Relaxed structures: Eu2Hf2O7

In Eu2Hf2O7, one O atom in 28 (next to 4 Eu) was replaced by N, F or S. All runs used one cell of 44 atoms, in which the atoms and the lattice relaxed.

Eu2Hf2O7 (Fd-3m), spin-polarized, relaxed in PBEsol:
{"group": "Fd-3m", "origin": 2, "cell": {"a": 10.519}, "sites": [["Eu", "16d", 0, 0, 0.5], ["Hf", "16c", 0, 0, 0], ["O", "8b", 0.125, 0.125, 0.625], ["O", "48f", 0.0858, 0.375, 0.375]]}

Eu2Hf2O7 (Fd-3m), spin-polarized, relaxed in r2SCAN:
{"group": "Fd-3m", "origin": 2, "cell": {"a": 10.567}, "sites": [["Eu", "16d", 0, 0, 0.5], ["Hf", "16c", 0, 0, 0], ["O", "8b", 0.125, 0.125, 0.625], ["O", "48f", 0.0849, 0.375, 0.375]]}

N substituting for O (next to 4 Eu) in Eu2Hf2O7 (Fd-3m), 1 in 28, spin-polarized, relaxed in PBEsol:
{"group": "P-4m2", "cell": {"a": 7.438, "c": 10.52}, "sites": [["Eu", "4j", 0, 0.2504, 0.8753], ["Eu", "4k", 0.2505, 0.5, 0.6251], ["Hf", "4j", 0, 0.2502, 0.3751], ["Hf", "4k", 0.2498, 0.5, 0.1253], ["N", "1a", 0, 0, 0], ["O", "1c", 0.5, 0.5, 0.5], ["O", "2e", 0, 0, 0.2899], ["O", "2f", 0.5, 0.5, 0.2114], ["O", "2g", 0, 0.5, 0.0401], ["O", "2g", 0, 0.5, 0.4617], ["O", "2g", 0, 0.5, 0.7516], ["O", "4h", 0.2895, 0.2895, 0], ["O", "4i", 0.2111, 0.2111, 0.5], ["O", "8l", 0.2111, 0.2894, 0.2504]]}

N substituting for O (next to 4 Eu) in Eu2Hf2O7 (Fd-3m), 1 in 28, spin-polarized, relaxed in r2SCAN:
{"group": "P-4m2", "cell": {"a": 7.477, "c": 10.574}, "sites": [["Eu", "4j", 0, 0.2513, 0.8746], ["Eu", "4k", 0.2507, 0.5, 0.6248], ["Hf", "4j", 0, 0.2504, 0.3753], ["Hf", "4k", 0.25, 0.5, 0.1254], ["N", "1a", 0, 0, 0], ["O", "1c", 0.5, 0.5, 0.5], ["O", "2e", 0, 0, 0.2921], ["O", "2f", 0.5, 0.5, 0.2111], ["O", "2g", 0, 0.5, 0.0414], ["O", "2g", 0, 0.5, 0.4615], ["O", "2g", 0, 0.5, 0.7517], ["O", "4h", 0.2911, 0.2911, 0], ["O", "4i", 0.2106, 0.2106, 0.5], ["O", "8l", 0.21, 0.2905, 0.2506]]}

F substituting for O (next to 4 Eu) in Eu2Hf2O7 (Fd-3m), 1 in 28, spin-polarized, relaxed in PBEsol:
{"group": "P-4m2", "cell": {"a": 7.454, "c": 10.541}, "sites": [["Eu", "4j", 0, 0.2576, 0.8697], ["Eu", "4k", 0.2507, 0.5, 0.6232], ["F", "1a", 0, 0, 0], ["Hf", "4j", 0, 0.2496, 0.3743], ["Hf", "4k", 0.2495, 0.5, 0.124], ["O", "1c", 0.5, 0.5, 0.5], ["O", "2e", 0, 0, 0.2849], ["O", "2f", 0.5, 0.5, 0.2055], ["O", "2g", 0, 0.5, 0.0353], ["O", "2g", 0, 0.5, 0.4574], ["O", "2g", 0, 0.5, 0.7458], ["O", "4h", 0.2863, 0.2863, 0], ["O", "4i", 0.2089, 0.2089, 0.5], ["O", "8l", 0.2111, 0.2903, 0.25]]}

F substituting for O (next to 4 Eu) in Eu2Hf2O7 (Fd-3m), 1 in 28, spin-polarized, relaxed in r2SCAN:
{"group": "P-4m2", "cell": {"a": 7.491, "c": 10.593}, "sites": [["Eu", "4j", 0, 0.2574, 0.8699], ["Eu", "4k", 0.2506, 0.5, 0.6232], ["F", "1a", 0, 0, 0], ["Hf", "4j", 0, 0.2498, 0.3744], ["Hf", "4k", 0.2495, 0.5, 0.1241], ["O", "1c", 0.5, 0.5, 0.5], ["O", "2e", 0, 0, 0.2858], ["O", "2f", 0.5, 0.5, 0.2047], ["O", "2g", 0, 0.5, 0.037], ["O", "2g", 0, 0.5, 0.4568], ["O", "2g", 0, 0.5, 0.7465], ["O", "4h", 0.2872, 0.2872, 0], ["O", "4i", 0.2079, 0.2079, 0.5], ["O", "8l", 0.21, 0.2914, 0.25]]}

S substituting for O (next to 4 Eu) in Eu2Hf2O7 (Fd-3m), 1 in 28, spin-polarized, relaxed in PBEsol:
{"group": "P-4m2", "cell": {"a": 7.502, "c": 10.613}, "sites": [["Eu", "4j", 0, 0.2669, 0.8594], ["Eu", "4k", 0.2544, 0.5, 0.621], ["Hf", "4j", 0, 0.2506, 0.3753], ["Hf", "4k", 0.2502, 0.5, 0.1245], ["O", "1c", 0.5, 0.5, 0.5], ["O", "2e", 0, 0, 0.2967], ["O", "2f", 0.5, 0.5, 0.2135], ["O", "2g", 0, 0.5, 0.0358], ["O", "2g", 0, 0.5, 0.4569], ["O", "2g", 0, 0.5, 0.7359], ["O", "4h", 0.2973, 0.2973, 0], ["O", "4i", 0.2115, 0.2115, 0.5], ["O", "8l", 0.2113, 0.2875, 0.2504], ["S", "1a", 0, 0, 0]]}

S substituting for O (next to 4 Eu) in Eu2Hf2O7 (Fd-3m), 1 in 28, spin-polarized, relaxed in r2SCAN:
{"group": "P-4m2", "cell": {"a": 7.539, "c": 10.664}, "sites": [["Eu", "4j", 0, 0.267, 0.8597], ["Eu", "4k", 0.2543, 0.5, 0.621], ["Hf", "4j", 0, 0.2507, 0.3755], ["Hf", "4k", 0.2504, 0.5, 0.1244], ["O", "1c", 0.5, 0.5, 0.5], ["O", "2e", 0, 0, 0.2998], ["O", "2f", 0.5, 0.5, 0.2139], ["O", "2g", 0, 0.5, 0.0374], ["O", "2g", 0, 0.5, 0.4572], ["O", "2g", 0, 0.5, 0.7356], ["O", "4h", 0.299, 0.299, 0], ["O", "4i", 0.2116, 0.2116, 0.5], ["O", "8l", 0.2104, 0.2884, 0.2507], ["S", "1a", 0, 0, 0]]}
